Computed properties of MnNbO3 (R-3)

The starting structure is a calculated one from the Open Quantum Materials Database.

The geometry is from r2SCAN (VASP, 520 eV cutoff) under symmetry constraints. Values from PBEsol (VASP) and the machine-learned potential PET-OMat-S follow a separate relaxation.

Computing times, on virtual CPUs of a shared AMD EPYC server
Method | k-points | One run
r2SCAN (VASP) | 8×8×8 | not given
r2SCAN (GPAW) | 8×8×8 | 23 min on 8 CPUs
PBEsol (VASP) | 8×8×8 | not given
HSE06 (VASP) | 5×5×5 | not given
PET-OMat-S | n/a | under 1 s on 1 CPU
PBEsol+DMFT (w2dynamics) | 8×8×8 | not given
One run is the wall time to compute the 10-atom cell from scratch, at fixed geometry with those k-points, plus any analysis of its bands, orbitals and charges, which differs between methods. DMFT's k-points and times are for primitive cells, which can have fewer atoms, and one run covers its bands and all the iterations of its loop.

A machine-learned potential finds that this structure, once disturbed, distorts and gains at least 48 meV per atom. r2SCAN often misses the gap of magnetic compounds like this one. The formation energy's elemental references include antiferromagnetic fcc Mn. The density of states is a broadened average over interpolated bands, and can be 20% or more from the value at the Fermi level itself. Bulk MnNbO3 was computed with parallel spins. At its relaxed geometry under PBEsol, one antiparallel start ends about 90 meV per magnetic atom higher, and no other order was tried.

{"space_group": "R-3 (No. 148, hexagonal axes)", "abc_angstrom": [5.241, 5.241, 14.58], "angles": [90, 90, 120], "sites": [["O", "18f", 0.0111, 0.3146, 0.2534], ["Mn", "6c", 0, 0, 0.1451], ["Nb", "6c", 0, 0, 0.3477]]}

At 0 K, PET-OMat-S finds it unstable, with imaginary vibration at the zone centre (down to 222i cm⁻¹).

Formation energy (eV/atom): r2SCAN gives −2.451, PBEsol gives −2.114
Spin moment per atom (μB): r2SCAN gives 0.80, PBEsol gives 0.80
Volume per atom (Å³): r2SCAN gives 11.56, PBEsol gives 11.14, PET-OMat-S gives 12.15
Density of states at E_F (states/eV per atom): r2SCAN gives 0.27, PBEsol gives 0.28

It has no band gap in r2SCAN, and the states at the Fermi level are mainly Nb d. Dynamical mean-field theory (PBEsol+DMFT in w2dynamics; U = 6.8 eV and J = 0.76 eV on Mn d; U = 3.1 eV and J = 0.48 eV on Nb d; a static U of 8 eV on O p) describes the paramagnet at 600 K. Such results depend on U and J, and some true Mott insulators stay metals. The paramagnet is a metal whose carriers scatter off the localised d electrons of Mn, so no mass enhancement is given. It has unscreened d moments of up to 4.8 μB.